CsKNbVN4 (F-43m)

This crystal was built from CsVN2 (Fd-3m) by replacing 50% of the Cs by K in an ordered pattern, then making a 1 + 1 superlattice of V and Nb (001) planes.

Method
The geometry is from HSE06 (VASP, 520 eV cutoff) under symmetry constraints. Single-point runs followed with SCAN (GPAW). Values from r2SCAN (VASP) and the machine-learned potential SevenNet-0 follow a separate relaxation.

Computing times, on virtual CPUs of a shared Intel Xeon server
Method | k-points | One run
HSE06 (VASP) | 3×3×3 | not given
r2SCAN (VASP) | 6×6×6 | not given
SCAN (GPAW) | 6×6×6 | 9.5 min on 2 CPUs
rMGGAC (VASP) | 6×6×6 | not given
DD-RSH-CAM (VASP) | 3×3×3 | not given
SevenNet-0 | n/a | under 1 s on 1 CPU
One run is the wall time to compute the 8-atom cell from scratch, at fixed geometry with those k-points, plus any analysis of its bands, orbitals and charges, which differs between methods. One run of DD-RSH-CAM (VASP) leaves out the run for its permittivity. Semilocal runs correct the energies, forces and stresses of HSE06 (VASP) for a coarse k-mesh, and a single run's time leaves them out.

A machine-learned potential finds that this structure, once disturbed, distorts and gains at least 19 meV per atom. The HSE06 k-mesh is coarse, which can put its gap about 0.05 eV off.

Properties
Band gap (eV): HSE06 gives 1.90, r2SCAN gives 1.30, SCAN gives 1.35
Formation energy (eV/atom): HSE06 gives −0.843, r2SCAN gives −0.978, SevenNet-0 gives −0.787
Volume per atom (Å³): HSE06 gives 19.37, r2SCAN gives 19.64, SevenNet-0 gives 20.22
Bulk modulus (GPa): SevenNet-0 gives 109
Harmonic-mean electron mass (m_e): HSE06 gives 0.341, r2SCAN gives 0.337, SCAN gives 0.343

In HSE06 the gap is nearly direct; the conduction edge is mainly V d and Nb d.

Stability
At 0 K, SevenNet-0 finds it unstable, with imaginary vibration at the zone centre (down to 116i cm⁻¹).

Structure
The crystal is cubic (F-43m). Its primitive cell in POSCAR format:
CsKNbVN4
1.0
3.0144 3.0144 -4.2629
3.0144 3.0144 4.2629
3.0144 -3.0144 -4.2629
N Nb V K Cs
4 1 1 1 1
Direct
0.6119 0.1294 0.2587
0.1294 0.6119 0.7413
0.1294 0.1294 0.7413
0.1294 0.1294 0.2587
0 0 0
0.25 0.25 0.5
0.75 0.75 0.5
0.5 0.5 0